Relaxed structures: Bi2Pd

A uniaxial stress strained Bi2Pd along [110]. Positive strain is tensile. The atoms and the rest of the lattice relaxed, so that the only stress is the imposed one.

Bi2Pd (I4/mmm), relaxed in optB88-vdW (VASP):
{"group": "I4/mmm", "cell": {"a": 3.426, "c": 12.944}, "sites": [["Bi", "4e", 0, 0, 0.3633], ["Pd", "2a", 0, 0, 0]]}

Bi2Pd (I4/mmm), relaxed in LDA (SIESTA):
{"group": "I4/mmm", "cell": {"a": 3.356, "c": 12.752}, "sites": [["Bi", "4e", 0, 0, 0.363], ["Pd", "2a", 0, 0, 0]]}

Bi2Pd (I4/mmm), -1.2% uniaxial strain along [110], relaxed in PBE+D3(BJ) (our DFT code):
{"group": "Fmmm", "cell": {"a": 4.714, "b": 4.794, "c": 12.736}, "sites": [["Bi", "8i", 0, 0, 0.3607], ["Pd", "4a", 0, 0, 0]]}

Bi2Pd (I4/mmm), -1.2% uniaxial strain along [110], relaxed in optB88-vdW (VASP):
{"group": "Fmmm", "cell": {"a": 4.788, "b": 4.873, "c": 12.994}, "sites": [["Bi", "8i", 0, 0, 0.3632], ["Pd", "4a", 0, 0, 0]]}

Bi2Pd (I4/mmm), -1.2% uniaxial strain along [110], relaxed in LDA (SIESTA):
{"group": "Fmmm", "cell": {"a": 4.69, "b": 4.77, "c": 12.813}, "sites": [["Bi", "8i", 0, 0, 0.363], ["Pd", "4a", 0, 0, 0]]}

Bi2Pd (I4/mmm), -2.4% uniaxial strain along [110], relaxed in PBE+D3(BJ) (our DFT code):
{"group": "Fmmm", "cell": {"a": 4.657, "b": 4.817, "c": 12.807}, "sites": [["Bi", "8i", 0, 0, 0.3606], ["Pd", "4a", 0, 0, 0]]}

Bi2Pd (I4/mmm), -2.4% uniaxial strain along [110], relaxed in optB88-vdW (VASP):
{"group": "Fmmm", "cell": {"a": 4.73, "b": 4.9, "c": 13.058}, "sites": [["Bi", "8i", 0, 0, 0.3631], ["Pd", "4a", 0, 0, 0]]}

Bi2Pd (I4/mmm), -2.4% uniaxial strain along [110], relaxed in LDA (SIESTA):
{"group": "Fmmm", "cell": {"a": 4.633, "b": 4.794, "c": 12.879}, "sites": [["Bi", "8i", 0, 0, 0.3629], ["Pd", "4a", 0, 0, 0]]}

Bi2Pd (I4/mmm), -3.6% uniaxial strain along [110], relaxed in PBE+D3(BJ) (our DFT code):
{"group": "Fmmm", "cell": {"a": 4.6, "b": 4.842, "c": 12.87}, "sites": [["Bi", "8i", 0, 0, 0.3605], ["Pd", "4a", 0, 0, 0]]}

Bi2Pd (I4/mmm), -3.6% uniaxial strain along [110], relaxed in optB88-vdW (VASP):
{"group": "Fmmm", "cell": {"a": 4.671, "b": 4.928, "c": 13.123}, "sites": [["Bi", "8i", 0, 0, 0.363], ["Pd", "4a", 0, 0, 0]]}

Bi2Pd (I4/mmm), -3.6% uniaxial strain along [110], relaxed in r2SCAN+rVV10 (our DFT code):
{"group": "Fmmm", "cell": {"a": 4.596, "b": 4.849, "c": 13.155}, "sites": [["Bi", "8i", 0, 0, 0.3645], ["Pd", "4a", 0, 0, 0]]}

Bi2Pd (I4/mmm), -3.6% uniaxial strain along [110], relaxed in LDA (SIESTA):
{"group": "Fmmm", "cell": {"a": 4.576, "b": 4.821, "c": 12.939}, "sites": [["Bi", "8i", 0, 0, 0.3627], ["Pd", "4a", 0, 0, 0]]}

Bi2Pd (I4/mmm), -3.6% uniaxial strain along [110], other dimensions held, relaxed in PBE+D3(BJ) (our DFT code):
{"group": "Fmmm", "cell": {"a": 4.6, "b": 4.772, "c": 12.677}, "sites": [["Bi", "8i", 0, 0, 0.359], ["Pd", "4a", 0, 0, 0]]}

Bi2Pd (I4/mmm), -3.6% uniaxial strain along [110], other dimensions held, relaxed in optB88-vdW (VASP):
{"group": "Fmmm", "cell": {"a": 4.671, "b": 4.846, "c": 12.948}, "sites": [["Bi", "8i", 0, 0, 0.3613], ["Pd", "4a", 0, 0, 0]]}

Bi2Pd (I4/mmm), -3.6% uniaxial strain along [110], other dimensions held, relaxed in LDA (SIESTA):
{"group": "Fmmm", "cell": {"a": 4.576, "b": 4.747, "c": 12.75}, "sites": [["Bi", "8i", 0, 0, 0.361], ["Pd", "4a", 0, 0, 0]]}
